Relaxed structures: NaCaBO3

The amount of Cl in NaCaBO3 was varied, by putting it in place of one O atom (site 2 of 2) in cells of 36 and 12 atoms. In each cell the atoms and the lattice relaxed.

NaCaBO3 (C2/c), relaxed in r2SCAN (VASP):
{"group": "C2/c", "cell": {"a": 5.089, "b": 9.53, "c": 6.197, "beta": 103.15}, "sites": [["B", "4e", 0, 0.3255, 0.75], ["Ca", "4a", 0, 0, 0], ["Na", "4e", 0, 0.319, 0.25], ["O", "4e", 0, 0.1799, 0.75], ["O", "8f", 0.2042, 0.3966, 0.6835]]}

NaCaBO3 (C2/c), relaxed in LDA (SIESTA):
{"group": "C2/c", "cell": {"a": 4.962, "b": 9.438, "c": 6.076, "beta": 104.71}, "sites": [["B", "4e", 0, 0.3251, 0.75], ["Ca", "4a", 0, 0, 0], ["Na", "4e", 0, 0.3177, 0.25], ["O", "4e", 0, 0.1781, 0.75], ["O", "8f", 0.2021, 0.3969, 0.6753]]}

Cl substituting for O (site 2 of 2) in NaCaBO3 (C2/c), 5.56% Cl, relaxed in r2SCAN (VASP):
36
Lattice="-2.1145 -4.7282 -6.6286 -2.1145 4.7282 -6.6286 5.8819 0 -6.1319" pbc="T T T"
Ca 1.275 0.037 -16.115
O -0.236 0.892 -14.601
O 1.24 -1.795 -14.542
O 2.715 0.892 -14.483
Ca 1.205 0.037 -12.969
Ca 3.688 -4.658 -12.767
B -1.701 -0.943 -11.476
O -2.916 -0.502 -11.47
O -0.486 -0.502 -11.482
Na -1.701 1.727 -11.476
Na 1.146 -3.251 -11.293
O 1.138 1.782 -11.315
B 0.985 3.153 -11.313
O 2.099 3.973 -11.266
O 2.495 -0.755 -11.189
Na 3.447 1.477 -11.162
O 3.456 -2.946 -11.14
B 3.609 -1.575 -11.142
Ca 0.906 0.07 -9.688
Na -2.009 -1.769 -8.368
O 0.63 -1.822 -8.295
O -0.767 0.808 -8.201
B -1.948 1.523 -8.195
O -0.521 -3.92 -8.122
B 0.66 -3.205 -8.128
O 4.552 0.841 -7.961
O -1.918 2.906 -8.028
Na 0.721 2.959 -7.955
Na 3.354 -1.704 -7.913
O 2.156 0.841 -7.866
B 3.354 1.541 -7.913
Ca 0.537 -0.303 -6.597
O -1.001 -1.016 -4.955
Cl 0.413 1.802 -4.847
O 1.828 -1.016 -4.74
Ca 0.29 -0.303 -3.098

Cl substituting for O (site 2 of 2) in NaCaBO3 (C2/c), 5.56% Cl, relaxed in PBEsol (Quantum ESPRESSO):
36
Lattice="-2.1332 -4.7109 -6.5946 -2.1332 4.7109 -6.5946 5.8516 0 -6.0742" pbc="T T T"
Ca 1.227 0.038 -16.013
O -0.284 0.862 -14.512
O 1.189 -1.786 -14.448
O 2.661 0.862 -14.383
Ca 1.15 0.038 -12.882
Ca 3.644 -4.644 -12.674
B -1.737 -0.974 -11.41
O -2.956 -0.516 -11.424
O -0.517 -0.516 -11.397
Na -1.737 1.712 -11.41
Na 1.106 -3.213 -11.213
O 1.074 1.771 -11.24
B 0.941 3.149 -11.238
O 2.073 3.952 -11.175
O 3.437 -2.94 -11.06
B 3.569 -1.562 -11.063
O 2.438 -0.759 -11.125
Na 3.405 1.498 -11.087
Ca 0.867 0.067 -9.626
Na -2.054 -1.732 -8.295
O 0.616 -1.815 -8.224
B -1.974 1.508 -8.153
O -0.553 -3.914 -8.084
B 0.634 -3.203 -8.073
O -0.787 0.797 -8.142
O -1.957 2.896 -8.003
Na 3.322 -1.672 -7.853
O 4.524 0.826 -7.873
B 3.322 1.529 -7.853
Na 0.713 2.979 -7.932
O 2.121 0.826 -7.832
Ca 0.517 -0.299 -6.556
O -1.016 -0.983 -4.922
Cl 0.396 1.787 -4.816
O 1.809 -0.983 -4.71
Ca 0.275 -0.299 -3.076

Cl substituting for O (site 2 of 2) in NaCaBO3 (C2/c), 5.56% Cl, relaxed in LDA (SIESTA):
36
Lattice="-1.6822 -4.6667 -6.2628 -1.6822 4.6667 -6.2628 6.1187 0 -6.2527" pbc="T T T"
Ca 2.161 0.065 -15.626
O 0.612 0.836 -14.223
O 2.066 -1.757 -14.084
O 3.52 0.836 -13.945
Ca 4.373 -4.612 -12.528
Ca 1.971 0.065 -12.542
O 0.175 -0.502 -11.31
Na 1.742 -3.252 -11.248
O 2.742 3.889 -11.203
O 4.039 -2.941 -11.012
B 4.176 -1.57 -10.952
B -0.994 -0.966 -10.957
Na -0.994 1.679 -10.957
B 1.637 3.097 -10.953
O 1.775 1.726 -10.893
O 3.071 -0.778 -10.702
Na 4.072 1.415 -10.657
O -2.162 -0.502 -10.604
Ca 1.441 0.055 -9.376
O 4.886 0.817 -8.207
O -0.22 0.861 -8.055
O 1.093 -1.764 -8.027
Na -1.548 -1.698 -7.992
B 1.1 -3.146 -7.865
Na 3.748 -1.635 -7.821
B -1.405 1.521 -7.787
B 3.748 1.519 -7.821
Na 1.243 2.968 -7.66
O -0.085 -3.806 -7.597
O -1.398 2.903 -7.625
O 2.61 0.817 -7.435
Ca 0.889 -0.303 -6.384
O -0.694 -0.984 -4.881
Cl 0.689 1.77 -4.695
O 2.071 -0.984 -4.508
Ca 0.488 -0.303 -3.006

Cl substituting for O (site 2 of 2) in NaCaBO3 (C2/c), 16.7% Cl, relaxed in r2SCAN (VASP):
12
Lattice="5.292 0 0.3773 2.646 5.0176 0.1886 -0.4869 0 6.832" pbc="T T T"
Na 2.524 1.615 1.897
O 3.952 4.495 1.998
Cl 5.17 2.054 2.085
B 5.17 4.015 2.085
O 6.388 4.495 2.172
Ca 2.389 4.774 3.794
O 1.074 0.84 5.227
B 2.281 1.524 5.313
O 2.281 2.943 5.313
O 3.488 0.84 5.399
Na 4.927 2.755 5.501
Ca 2.173 4.774 6.832

Cl substituting for O (site 2 of 2) in NaCaBO3 (C2/c), 16.7% Cl, relaxed in PBEsol (Quantum ESPRESSO):
12
Lattice="5.2926 0 0.3776 2.6463 4.9723 0.1888 -0.4828 0 6.7791" pbc="T T T"
Na 2.526 1.636 1.884
O 3.948 4.454 1.985
Cl 5.172 2.027 2.072
B 5.172 3.967 2.072
O 6.396 4.454 2.16
Ca 2.392 4.731 3.765
O 1.076 0.806 5.187
B 2.284 1.495 5.273
O 2.284 2.915 5.273
O 3.493 0.806 5.36
Na 4.931 2.784 5.462
Ca 2.177 4.731 6.781

Cl substituting for O (site 2 of 2) in NaCaBO3 (C2/c), 16.7% Cl, relaxed in LDA (SIESTA):
12
Lattice="5.2387 0 0.3734 2.6194 4.8931 0.1867 -0.4759 0 6.6767" pbc="T T T"
Na 2.5 1.593 1.856
Cl 5.12 1.992 2.043
B 5.12 3.903 2.043
O 3.897 4.404 1.955
O 6.342 4.404 2.13
Ca 2.369 4.648 3.702
O 1.056 0.784 5.108
B 2.262 1.469 5.194
O 2.262 2.884 5.194
O 3.469 0.784 5.28
Na 4.882 2.739 5.381
Ca 2.156 4.648 6.687
